Relaxed structures: Sr2NiWO6

In Sr2NiWO6, one Ni atom in 4 was replaced by Fe, Cu or Zn. All runs used one cell of 40 atoms, in which the atoms and the lattice relaxed.

Fe substituting for Ni in Sr2NiWO6 (I4/m), 1 in 4, spin-polarized, relaxed in r2SCAN (VASP):
{"group": "I4/m", "cell": {"a": 7.879, "c": 15.784}, "sites": [["Fe", "2a", 0, 0, 0], ["Ni", "2b", 0, 0, 0.5], ["Ni", "4d", 0, 0.5, 0.25], ["O", "4e", 0, 0, 0.1247], ["O", "4e", 0, 0, 0.3696], ["O", "8g", 0, 0.5, 0.1217], ["O", "8h", 0.0334, 0.7423, 0.5], ["O", "8h", 0.0343, 0.7419, 0], ["O", "16i", 0.0314, 0.2421, 0.2483], ["Sr", "16i", 0.2471, 0.2489, 0.3745], ["W", "4c", 0, 0.5, 0], ["W", "4e", 0, 0, 0.247]]}

Fe substituting for Ni in Sr2NiWO6 (I4/m), 1 in 4, spin-polarized, relaxed in PBEsol (VASP):
{"group": "I4/m", "cell": {"a": 7.777, "c": 15.727}, "sites": [["Fe", "2a", 0, 0, 0], ["Ni", "2b", 0, 0, 0.5], ["Ni", "4d", 0, 0.5, 0.25], ["O", "4e", 0, 0, 0.1235], ["O", "4e", 0, 0, 0.3696], ["O", "8g", 0, 0.5, 0.1222], ["O", "8h", 0.0222, 0.7488, 0], ["O", "8h", 0.0242, 0.7454, 0.5], ["O", "16i", 0.0396, 0.2438, 0.248], ["Sr", "16i", 0.2473, 0.2487, 0.3759], ["W", "4c", 0, 0.5, 0], ["W", "4e", 0, 0, 0.2465]]}

Cu substituting for Ni in Sr2NiWO6 (I4/m), 1 in 4, spin-polarized, relaxed in r2SCAN (VASP) (doubtful):
{"group": "I4/m", "cell": {"a": 7.903, "c": 15.782}, "sites": [["Cu", "2a", 0, 0, 0], ["Ni", "2b", 0, 0, 0.5], ["Ni", "4d", 0, 0.5, 0.25], ["O", "4e", 0, 0, 0.1259], ["O", "4e", 0, 0, 0.3706], ["O", "8g", 0, 0.5, 0.1218], ["O", "8h", 0.0387, 0.742, 0.5], ["O", "8h", 0.04, 0.7382, 0], ["O", "16i", 0.0303, 0.2413, 0.2489], ["Sr", "16i", 0.2491, 0.2504, 0.375], ["W", "4c", 0, 0.5, 0], ["W", "4e", 0, 0, 0.2493]]}

Zn substituting for Ni in Sr2NiWO6 (I4/m), 1 in 4, spin-polarized, relaxed in r2SCAN (VASP):
{"group": "I4/m", "cell": {"a": 7.867, "c": 15.963}, "sites": [["Ni", "2b", 0, 0, 0.5], ["Ni", "4d", 0, 0.5, 0.25], ["O", "4e", 0, 0, 0.1306], ["O", "4e", 0, 0, 0.3717], ["O", "8g", 0, 0.5, 0.1209], ["O", "8h", 0.0391, 0.7415, 0.5], ["O", "8h", 0.0399, 0.7406, 0], ["O", "16i", 0.0334, 0.2422, 0.2507], ["Sr", "16i", 0.2496, 0.7499, 0.3745], ["W", "4c", 0, 0.5, 0], ["W", "4e", 0, 0, 0.251], ["Zn", "2a", 0, 0, 0]]}

Zn substituting for Ni in Sr2NiWO6 (I4/m), 1 in 4, spin-polarized, relaxed in PBEsol (VASP):
{"group": "I4/m", "cell": {"a": 7.817, "c": 15.89}, "sites": [["Ni", "2b", 0, 0, 0.5], ["Ni", "4d", 0, 0.5, 0.25], ["O", "4e", 0, 0, 0.1306], ["O", "4e", 0, 0, 0.3726], ["O", "8g", 0, 0.5, 0.1214], ["O", "8h", 0.043, 0.7426, 0.5], ["O", "8h", 0.044, 0.7412, 0], ["O", "16i", 0.0362, 0.2435, 0.251], ["Sr", "16i", 0.2494, 0.7497, 0.3744], ["W", "4c", 0, 0.5, 0], ["W", "4e", 0, 0, 0.2514], ["Zn", "2a", 0, 0, 0]]}
